Trigonal Pb2MgF6 from first principles

This crystal was modelled from Ca2MgF6 (P-3m1; itself made from CaF2 by substitution) by replacing Ca by Pb.

VASP relaxed the cell in PBE, with PBE PAW potentials (F, Mg, Pb_d), a 520 eV cutoff, Gaussian smearing of 0.02 eV. That geometry also served for the hybrid HSE06@PBE (GPAW). A copy was also relaxed with the machine-learned potential PET-MAD-S 1.6.

Computing times, on virtual CPUs of a shared server
Method | k-points | One run
PBE (VASP) | 8×8×3 | not given
HSE06@PBE (GPAW) | 5×5×2 | 2.8 min on 4 CPUs
PET-MAD-S 1.6 | n/a | under 1 s on 1 CPU
One run is the wall time to compute the 9-atom cell from scratch, at fixed geometry with those k-points, plus any analysis of its bands, orbitals and charges, which differs between methods.

A machine-learned potential finds that this structure, once disturbed, distorts and gains at least 51 meV per atom. Spin-orbit coupling is left out of the properties listed below, though the crystal holds Pb. In PBE, the valence edge lies off the points of symmetry and was only roughly located, which at times puts the hole mass 10% or more off.

The crystal is trigonal (P-3m1). Its primitive cell in POSCAR format:
Pb2MgF6
1.0
4.1047 0 0
-2.0523 3.5548 0
0 0 9.6451
F Mg Pb
6 1 2
Direct
0.3333 0.6667 0.556
0 0 0.7034
0 0 0.2966
0.6667 0.3333 0.444
0.6667 0.3333 0.8997
0.3333 0.6667 0.1003
0 0 0.5
0.3333 0.6667 0.8088
0.6667 0.3333 0.1912

Mg has 8 F at 1.96 to 2.43 Å; Pb has 8 F at 2.44 to 2.81 Å.

Property | Method and value
Band gap (eV) | PBE gives 4.57, HSE06@PBE gives 5.83
Formation energy (eV/atom) | PBE gives −2.662, PET-MAD-S 1.6 gives −2.891
Volume per atom (Å³) | PBE gives 15.64, PET-MAD-S 1.6 gives 15.08
Harmonic-mean electron mass (m_e) | PBE gives 0.760
Harmonic-mean hole mass (m_e) | PBE gives 5.16

In PBE the gap is indirect; the valence edge is mainly F p and Pb s; the conduction edge is mainly Pb p and F p.

At 0 K, PET-MAD-S 1.6 finds it unstable, with imaginary vibration at the zone centre (down to 181i cm⁻¹).